Relaxed structures: Ru7B3

In Ru7B3, one B atom in 12 was replaced by N, O or P. All runs used one cell of 40 atoms, in which the atoms and the lattice relaxed.

Ru7B3 (P63mc), relaxed in r2SCAN:
{"group": "P6_3mc", "cell": {"a": 7.459, "c": 4.705}, "sites": [["B", "6c", 0.1897, 0.3795, 0.2351], ["Ru", "2b", "1/3", "2/3", 0.9957], ["Ru", "6c", 0.0858, 0.5429, 0.4979], ["Ru", "6c", 0.1215, 0.243, 0.8245]]}

Ru7B3 (P63mc), relaxed in PBEsol:
{"group": "P6_3mc", "cell": {"a": 7.422, "c": 4.69}, "sites": [["B", "6c", 0.1898, 0.3796, 0.7654], ["Ru", "2b", "1/3", "2/3", 0.006], ["Ru", "6c", 0.0861, 0.543, 0.499], ["Ru", "6c", 0.1218, 0.2436, 0.1776]]}

N substituting for B in Ru7B3 (P63mc), 1 in 12, relaxed in r2SCAN:
40
Lattice="7.4591 -0.0002 0.0161 -3.7297 6.4596 -0.0161 0.0207 -0.0119 9.4205" pbc="T T T"
Ru 3.726 0.535 0.045
Ru 5.129 2.965 0.045
Ru 0.01 4.301 0.024
Ru -2.407 5.696 0.766
Ru -0.018 1.616 0.851
Ru 2.321 5.667 0.851
B 2.114 1.231 1.218
B 3.72 4.013 1.218
B 5.33 1.229 1.256
Ru 3.719 2.159 2.39
Ru -1.429 3.531 2.421
Ru 1.416 3.489 2.375
Ru -0.043 5.932 2.421
Ru 1.353 0.79 3.146
Ru 3.721 4.893 3.146
Ru 6.098 0.786 3.201
N -1.549 5.201 3.529
B 0.013 2.43 3.583
B 1.631 5.233 3.583
Ru 2.374 2.936 4.73
Ru 0.009 4.301 4.716
Ru 3.781 0.579 4.775
Ru 5.119 2.895 4.775
Ru -2.3 5.634 5.357
Ru 0.032 1.546 5.529
Ru 2.406 5.659 5.529
B 2.134 1.195 5.97
B 5.372 1.205 6.013
B 3.762 4.014 5.97
Ru 3.736 2.15 7.123
Ru -1.366 3.495 7.084
Ru 1.4 3.498 7.066
Ru 0.02 5.895 7.084
Ru 1.38 0.782 7.886
Ru 6.124 0.77 7.922
Ru 3.742 4.873 7.886
B 0.012 2.445 8.308
B -1.586 5.222 8.308
B 1.618 5.226 8.308
Ru 2.351 2.949 9.42

N substituting for B in Ru7B3 (P63mc), 1 in 12, relaxed in PBEsol:
40
Lattice="7.4176 0.0049 0.0131 -3.7046 6.4262 -0.0131 0.0168 -0.0097 9.3856" pbc="T T T"
Ru 3.706 0.537 0.028
Ru 5.101 2.954 0.028
Ru 0.013 4.28 0.032
Ru -2.384 5.664 0.78
Ru -0.016 1.607 0.856
Ru 2.314 5.641 0.856
B 2.105 1.229 1.219
B 3.701 3.994 1.219
B 5.301 1.227 1.252
Ru 3.704 2.149 2.386
Ru -1.415 3.52 2.398
Ru 1.407 3.475 2.353
Ru -0.043 5.896 2.398
Ru 1.359 0.777 3.148
Ru 3.72 4.866 3.148
Ru 6.064 0.786 3.194
N -1.56 5.188 3.521
B 0.016 2.421 3.572
B 1.624 5.207 3.572
Ru 3.754 0.581 4.737
Ru 2.358 2.926 4.7
Ru 5.087 2.89 4.737
Ru -0.001 4.288 4.7
Ru -2.286 5.607 5.365
Ru 0.027 1.545 5.515
Ru 2.388 5.635 5.515
B 2.122 1.199 5.951
B 5.339 1.205 5.985
B 3.736 3.994 5.951
Ru -1.356 3.481 7.043
Ru 1.388 3.486 7.026
Ru 0.02 5.865 7.043
Ru 3.717 2.141 7.1
Ru 1.371 0.779 7.866
Ru 6.084 0.775 7.898
Ru 3.723 4.854 7.866
B 0.013 2.436 8.282
B -1.575 5.196 8.282
B 1.61 5.202 8.282
Ru 2.339 2.937 9.371

O substituting for B in Ru7B3 (P63mc), 1 in 12, relaxed in r2SCAN:
40
Lattice="7.4503 0.0264 0.064 -3.7023 6.4653 -0.064 0.0823 -0.0475 9.4743" pbc="T T T"
Ru 3.757 0.523 0.032
Ru 5.174 2.976 0.032
Ru 0.02 4.316 -0.012
Ru -2.333 5.675 0.746
Ru -0.019 1.62 0.857
Ru 2.335 5.698 0.857
B 2.137 1.234 1.144
B 3.748 4.025 1.144
B 5.318 1.257 1.291
Ru -1.324 3.515 2.325
Ru 0.042 5.881 2.325
Ru 3.709 2.186 2.36
Ru 1.355 3.546 2.403
Ru 1.419 0.897 3.058
Ru 3.681 4.814 3.058
Ru 6.094 0.81 3.232
B -0.009 2.445 3.642
B 1.626 5.277 3.642
O -2.281 5.645 3.86
Ru 2.431 2.924 4.708
Ru 3.82 0.499 4.792
Ru 5.226 2.933 4.792
Ru 0.099 4.27 4.799
Ru 0.118 1.511 5.58
Ru 2.498 5.633 5.58
Ru -2.141 5.564 5.761
B 2.219 1.239 6.019
B 5.436 1.189 6.006
B 3.784 3.951 6.019
Ru -1.262 3.404 7.075
Ru 1.513 3.454 7.099
Ru 0.169 5.882 7.075
Ru 3.866 2.096 7.158
Ru 1.474 0.752 7.965
Ru 6.19 0.754 7.991
Ru 3.833 4.839 7.965
B -1.48 5.182 8.271
B 0.117 2.39 8.355
B 1.737 5.196 8.355
Ru 2.399 2.943 9.469

O substituting for B in Ru7B3 (P63mc), 1 in 12, relaxed in PBEsol:
40
Lattice="7.4118 0.0255 0.0627 -3.6838 6.4316 -0.0627 0.0805 -0.0465 9.4435" pbc="T T T"
Ru 0.019 4.294 -0.001
Ru -2.316 5.642 0.754
Ru -0.016 1.61 0.859
Ru 2.326 5.667 0.859
B 2.127 1.226 1.144
B 3.73 4.003 1.144
B 5.292 1.25 1.286
Ru -1.329 3.504 2.309
Ru 0.029 5.856 2.309
Ru 3.688 2.175 2.359
Ru 1.345 3.528 2.383
Ru 1.411 0.89 3.06
Ru 3.663 4.791 3.06
Ru 6.059 0.806 3.226
B -0.016 2.438 3.627
B 1.609 5.252 3.627
O -2.255 5.607 3.854
Ru 2.416 2.91 4.678
Ru 3.794 0.507 4.764
Ru 5.186 2.918 4.764
Ru 0.09 4.253 4.785
Ru 0.121 1.502 5.557
Ru 2.488 5.602 5.557
Ru -2.134 5.537 5.748
B 2.207 1.237 6.01
B 5.409 1.182 5.987
B 3.76 3.927 6.01
Ru -1.248 3.387 7.038
Ru 0.171 5.844 7.038
Ru 3.849 2.083 7.147
Ru 1.501 3.438 7.057
Ru 1.467 0.747 7.951
Ru 6.159 0.749 7.97
Ru 3.815 4.813 7.951
B -1.471 5.154 8.248
B 0.119 2.381 8.335
B 1.726 5.163 8.335
Ru 2.386 2.927 9.427
Ru 3.821 0.476 9.461
Ru 5.226 2.91 9.461

P substituting for B in Ru7B3 (P63mc), 1 in 12, relaxed in r2SCAN:
40
Lattice="7.505 -0.0174 0.0024 -3.7676 6.4908 -0.0024 0.0031 -0.0018 9.4604" pbc="T T T"
Ru 3.755 0.547 0.006
Ru 5.141 2.948 0.006
Ru 2.336 2.967 0.012
Ru -0.017 4.325 0.007
Ru -0.01 1.574 0.798
Ru -2.385 5.692 0.808
Ru 2.369 5.695 0.798
B 2.123 1.236 1.209
B 5.363 1.219 1.245
B 3.728 4.017 1.209
Ru -1.402 3.439 2.342
Ru 0.059 5.968 2.342
Ru 3.727 2.164 2.369
Ru 1.387 3.515 2.379
Ru 1.341 0.848 3.136
Ru 3.673 4.888 3.136
Ru 6.135 0.774 3.167
B -0.014 2.448 3.635
P -1.621 5.251 3.644
B 1.611 5.262 3.635
Ru 2.377 2.943 4.725
Ru 3.762 0.558 4.772
Ru 5.135 2.936 4.772
Ru 0.086 4.266 4.806
Ru -0.01 1.594 5.59
Ru 2.352 5.685 5.59
Ru -2.466 5.739 5.653
B 2.135 1.241 6.006
B 5.374 1.213 5.998
B 3.73 4.004 6.006
Ru 3.766 2.141 7.131
Ru -1.402 3.507 7.122
Ru 1.41 3.502 7.099
Ru 0 5.934 7.122
Ru 1.383 0.789 7.948
Ru 6.136 0.773 7.942
Ru 3.746 4.881 7.948
B 0.005 2.462 8.331
B 1.608 5.238 8.331
B -1.622 5.252 8.333

P substituting for B in Ru7B3 (P63mc), 1 in 12, relaxed in PBEsol:
40
Lattice="7.4669 -0.0163 0.0033 -3.7475 6.4584 -0.0033 0.0042 -0.0025 9.4282" pbc="T T T"
Ru 2.329 2.95 0.001
Ru -0.019 4.305 0.011
Ru -0.007 1.568 0.808
Ru -2.366 5.661 0.822
Ru 2.358 5.664 0.808
B 2.113 1.228 1.213
B 5.335 1.214 1.244
B 3.712 3.998 1.213
Ru -1.397 3.421 2.31
Ru 0.058 5.942 2.31
Ru 3.704 2.156 2.369
Ru 1.375 3.501 2.362
Ru 1.336 0.85 3.148
Ru 3.651 4.86 3.148
Ru 6.099 0.773 3.167
B -0.024 2.441 3.625
P -1.603 5.22 3.629
B 1.593 5.242 3.625
Ru 3.743 0.553 4.738
Ru 2.369 2.927 4.694
Ru 5.112 2.924 4.738
Ru 0.093 4.241 4.803
Ru -0.008 1.584 5.577
Ru -2.445 5.707 5.637
Ru 2.343 5.657 5.577
B 2.127 1.234 5.988
B 5.347 1.207 5.977
B 3.714 3.983 5.988
Ru 3.751 2.129 7.11
Ru -1.389 3.491 7.082
Ru 1.405 3.484 7.063
Ru 0.001 5.899 7.082
Ru 1.378 0.785 7.928
Ru 6.104 0.771 7.921
Ru 3.728 4.856 7.928
B 0.007 2.45 8.307
B -1.613 5.226 8.307
B 1.601 5.211 8.307
Ru 3.74 0.551 9.414
Ru 5.112 2.928 9.414
